Relaxed structures: Y3Mn2Ge7

The amount of Si in Y3Mn2Ge7 was varied, by putting it in place of one Ge atom (site 2 of 4) in cells of 24 and 12 atoms. In each cell the atoms and the lattice relaxed.

Y3Mn2Ge7 (Cmmm), relaxed in PBEsol (our DFT code):
{"group": "Cmmm", "cell": {"a": 4.211, "b": 24.692, "c": 4.22}, "sites": [["Ge", "2c", 0, 0.5, 0.5], ["Ge", "4i", 0, 0.2181, 0], ["Ge", "4i", 0, 0.4099, 0], ["Ge", "4j", 0, 0.0904, 0.5], ["Mn", "4i", 0, 0.125, 0], ["Y", "2a", 0, 0, 0], ["Y", "4j", 0, 0.3151, 0.5]]}

Y3Mn2Ge7 (Cmmm), relaxed in vdW-DF3-opt2 (Quantum ESPRESSO):
{"group": "Cmmm", "cell": {"a": 4.246, "b": 24.798, "c": 4.239}, "sites": [["Ge", "2c", 0, 0.5, 0.5], ["Ge", "4i", 0, 0.2181, 0], ["Ge", "4i", 0, 0.4093, 0], ["Ge", "4j", 0, 0.0908, 0.5], ["Mn", "4i", 0, 0.125, 0], ["Y", "2a", 0, 0, 0], ["Y", "4j", 0, 0.3148, 0.5]]}

Y3Mn2Ge7 (Cmmm), relaxed in HSE06 (our DFT code):
{"group": "Cmmm", "cell": {"a": 4.215, "b": 24.838, "c": 4.246}, "sites": [["Ge", "2c", 0, 0.5, 0.5], ["Ge", "4i", 0, 0.2175, 0], ["Ge", "4i", 0, 0.4085, 0], ["Ge", "4j", 0, 0.0933, 0.5], ["Mn", "4i", 0, 0.1245, 0], ["Y", "2a", 0, 0, 0], ["Y", "4j", 0, 0.314, 0.5]]}

Y3Mn2Ge7 (Cmmm), relaxed in HISS (our DFT code):
{"group": "Cmmm", "cell": {"a": 4.173, "b": 25.077, "c": 4.189}, "sites": [["Ge", "2c", 0, 0.5, 0.5], ["Ge", "4i", 0, 0.2184, 0], ["Ge", "4i", 0, 0.4076, 0], ["Ge", "4j", 0, 0.0932, 0.5], ["Mn", "4i", 0, 0.1267, 0], ["Y", "2a", 0, 0, 0], ["Y", "4j", 0, 0.3146, 0.5]]}

Si substituting for Ge (site 2 of 4) in Y3Mn2Ge7 (Cmmm), 7.14% Si, relaxed in r2SCAN (our DFT code):
24
Lattice="-4.2209 -0.001 -4.2487 4.2209 0.001 -4.2487 -2.1133 -12.4642 0" pbc="T T T"
Ge -2.111 -10.161 -6.365
Y -0.001 -7.829 -6.373
Y -2.112 -4.637 -6.39
Ge -0.003 -2.294 -6.37
Ge -2.11 -0.005 -6.372
Y -2.112 -12.461 -4.249
Y 2.106 -12.46 -4.249
Ge -4.213 -10.183 -4.249
Ge -0.01 -10.185 -4.249
Mn -2.112 -9.285 -4.249
Mn 2.109 -9.349 -4.249
Si -2.111 -7.032 -4.249
Ge 2.11 -7.033 -4.249
Ge -4.166 -5.458 -4.249
Ge -0.057 -5.465 -4.249
Mn -4.221 -3.13 -4.249
Mn -0.004 -3.143 -4.249
Ge -2.109 -2.272 -4.249
Ge 2.105 -2.266 -4.249
Ge -2.111 -10.161 -2.133
Y -0.001 -7.829 -2.124
Y -2.112 -4.637 -2.107
Ge -0.003 -2.294 -2.127
Ge -2.11 -0.005 -2.126

Si substituting for Ge (site 2 of 4) in Y3Mn2Ge7 (Cmmm), 7.14% Si, relaxed in PBEsol (our DFT code):
24
Lattice="-4.1967 -0.0003 -4.2238 4.1967 0.0003 -4.2238 -2.0991 -12.3128 0" pbc="T T T"
Ge -2.097 -10.067 -6.328
Y 0 -7.746 -6.336
Y -2.098 -4.569 -6.349
Ge -0.003 -2.237 -6.333
Y -2.098 -12.31 -4.224
Y 2.096 -12.31 -4.224
Ge -4.188 -10.089 -4.224
Ge -0.007 -10.09 -4.224
Mn -2.098 -9.187 -4.224
Mn 2.099 -9.245 -4.224
Si -2.098 -6.944 -4.224
Ge 2.1 -6.944 -4.224
Ge -4.146 -5.393 -4.224
Ge -0.051 -5.4 -4.224
Mn -4.198 -3.081 -4.224
Mn -0.003 -3.095 -4.224
Ge -2.097 -2.216 -4.224
Ge 2.093 -2.211 -4.224
Ge -2.097 -10.067 -2.12
Y 0 -7.746 -2.112
Y -2.098 -4.569 -2.098
Ge -0.003 -2.237 -2.115
Ge -2.099 -0.001 -2.113
Ge 2.098 -0.001 -2.111

Si substituting for Ge (site 2 of 4) in Y3Mn2Ge7 (Cmmm), 7.14% Si, relaxed in HSE06 (our DFT code):
24
Lattice="-4.2063 -0.0017 -4.244 4.2063 0.0017 -4.244 -2.1082 -12.3951 0" pbc="T T T"
Ge -2.105 -10.067 -6.356
Y -0.004 -7.774 -6.365
Y -2.106 -4.623 -6.383
Ge -0.005 -2.319 -6.361
Ge -2.102 -0.002 -6.365
Y -2.103 -12.391 -4.244
Y 2.096 -12.39 -4.244
Ge -4.196 -10.105 -4.244
Ge -0.014 -10.117 -4.244
Mn 2.101 -9.323 -4.244
Mn -2.105 -9.242 -4.244
Si -2.106 -7.006 -4.244
Ge 2.1 -7.013 -4.244
Ge -4.156 -5.409 -4.244
Ge -0.057 -5.424 -4.244
Mn -4.208 -3.088 -4.244
Mn -0.002 -3.115 -4.244
Ge -2.099 -2.286 -4.244
Ge 2.094 -2.262 -4.244
Ge -2.105 -10.067 -2.132
Y -0.004 -7.774 -2.124
Y -2.106 -4.623 -2.105
Ge -0.005 -2.319 -2.127
Ge -2.102 -0.002 -2.123

Si substituting for Ge (site 2 of 4) in Y3Mn2Ge7 (Cmmm), 7.14% Si, relaxed in HISS (our DFT code):
24
Lattice="-4.1739 -0.0032 -4.208 4.1739 0.0032 -4.208 -2.0965 -12.4329 0" pbc="T T T"
Ge -2.097 -10.08 -6.297
Y -0.01 -7.799 -6.316
Y -2.093 -4.635 -6.329
Ge -0.008 -2.342 -6.301
Ge -2.08 -0.003 -6.311
Y -2.09 -12.421 -4.208
Ge -4.162 -10.132 -4.208
Ge -0.023 -10.12 -4.208
Mn 2.082 -9.339 -4.208
Mn -2.095 -9.236 -4.208
Si -2.094 -7.013 -4.208
Ge 2.074 -7.04 -4.208
Ge -0.056 -5.469 -4.208
Ge -4.128 -5.417 -4.208
Mn 0.001 -3.163 -4.208
Mn -4.173 -3.108 -4.208
Ge -2.074 -2.305 -4.208
Ge 2.072 -2.283 -4.208
Y -4.171 -0.004 -4.208
Ge -2.097 -10.08 -2.119
Y -0.01 -7.799 -2.1
Y -2.093 -4.635 -2.087
Ge -0.008 -2.342 -2.115
Ge -2.08 -0.003 -2.105

Si substituting for Ge (site 2 of 4) in Y3Mn2Ge7 (Cmmm), 14.3% Si, relaxed in r2SCAN (our DFT code):
12
Lattice="4.2004 0 0 0 0 4.2425 2.1002 -12.4693 0" pbc="T T T"
Y 2.1 -12.463 0
Ge 4.2 -10.182 0
Mn 2.1 -9.292 0
Si 2.1 -7.043 0
Ge 4.2 -5.485 0
Mn 4.2 -3.155 0
Ge 2.1 -2.266 0
Ge 2.1 -10.153 2.121
Y 4.2 -7.826 2.121
Y 2.1 -4.646 2.121
Ge 4.2 -2.299 2.121
Ge 2.1 -0.005 2.121

Si substituting for Ge (site 2 of 4) in Y3Mn2Ge7 (Cmmm), 14.3% Si, relaxed in PBEsol (our DFT code):
12
Lattice="4.1796 -0.0001 0 0 0 4.2156 2.09 -12.3137 0" pbc="T T T"
Y 2.09 -12.308 0
Ge 4.18 -10.079 0
Mn 2.09 -9.191 0
Si 2.09 -6.952 0
Ge 4.18 -5.417 0
Mn 4.18 -3.104 0
Ge 2.09 -2.215 0
Ge 2.09 -10.058 2.108
Y 4.18 -7.741 2.108
Y 2.09 -4.577 2.108
Ge 4.18 -2.239 2.108
Ge 2.09 -0.001 2.108

Si substituting for Ge (site 2 of 4) in Y3Mn2Ge7 (Cmmm), 14.3% Si, relaxed in vdW-DF3-opt2 (Quantum ESPRESSO):
12
Lattice="4.2117 0 0 0 0 4.2369 2.1058 -12.3702 0" pbc="T T T"
Y 2.106 -12.364 0
Ge 4.212 -10.113 0
Mn 2.106 -9.232 0
Si 2.106 -6.984 0
Ge 4.212 -5.44 0
Mn 4.212 -3.119 0
Ge 2.106 -2.239 0
Ge 2.106 -10.1 2.118
Y 4.212 -7.772 2.118
Y 2.106 -4.602 2.118
Ge 4.212 -2.255 2.118
Ge 2.106 -0.001 2.118

Si substituting for Ge (site 2 of 4) in Y3Mn2Ge7 (Cmmm), 14.3% Si, relaxed in HSE06 (our DFT code):
12
Lattice="4.1824 0 0 0 0 4.2338 2.0912 -12.4142 0" pbc="T T T"
Y 2.091 -12.406 0
Ge 4.182 -10.125 0
Mn 2.091 -9.263 0
Si 2.091 -7.028 0
Ge 4.182 -5.45 0
Mn 4.182 -3.128 0
Ge 2.091 -2.268 0
Ge 2.091 -10.065 2.117
Y 4.182 -7.78 2.117
Y 2.091 -4.637 2.117
Ge 4.182 -2.331 2.117
Ge 2.091 -0.005 2.117

Si substituting for Ge (site 2 of 4) in Y3Mn2Ge7 (Cmmm), 14.3% Si, relaxed in HISS (our DFT code):
12
Lattice="4.1492 0 0 0 0 4.192 2.0746 -12.4706 0" pbc="T T T"
Y 2.075 -12.455 0
Ge 4.149 -10.144 0
Mn 2.075 -9.274 0
Si 2.075 -7.054 0
Ge 4.149 -5.495 0
Mn 4.149 -3.177 0
Ge 2.075 -2.303 0
Ge 2.075 -10.111 2.096
Y 4.149 -7.822 2.096
Y 2.075 -4.65 2.096
Ge 4.149 -2.339 2.096
Ge 2.075 -0.001 2.096
